Trigonal GeScSbTe4 from first principles

GeScSbTe4 was derived from GeBiSbTe4 (R3m; itself made from GeSb2Te4 by substitution) by replacing Bi by Sc.

We optimised the atoms and lattice with plane-wave rev-vdW-DF2 in VASP, keeping the symmetry.

Computing times, on virtual CPUs of a shared server
Method | k-points | One run
rev-vdW-DF2 (VASP) | 10×10×10 | 2.3 min on 8 CPUs
One run is the wall time to compute the 7-atom cell from scratch, at fixed geometry with those k-points, plus any analysis of its bands, orbitals and charges, which differs between methods.

The density of states is a broadened average over interpolated bands, and can be 20% or more from the value at the Fermi level itself. The orbitals' densities at the program's own Fermi level add up to more than the rev-vdW-DF2 density of states. Two such values in three are over 10% too low, and some by half.

The crystal is trigonal (R3m). Its primitive cell in POSCAR format:
GeScSbTe4
1.0
2.0932 -3.6256 0
2.0932 3.6256 0
-2.0932 1.2085 13.8203
Ge Sb Te Sc
1 1 4 1
Direct
0.1408 0.5704 0.7113
0.8552 0.4276 0.2828
0.736 0.868 0.604
0.2715 0.1357 0.4072
0.414 0.707 0.121
0.5857 0.2929 0.8786
0.9967 0.9984 0.9951

Property | rev-vdW-DF2
Formation energy (eV/atom) | −0.498
Volume per atom (Å³) | 29.97
Density of states at E_F (states/eV per atom) | 0.08

It has no band gap in rev-vdW-DF2, and the states at the Fermi level are mainly Sc d and Te p.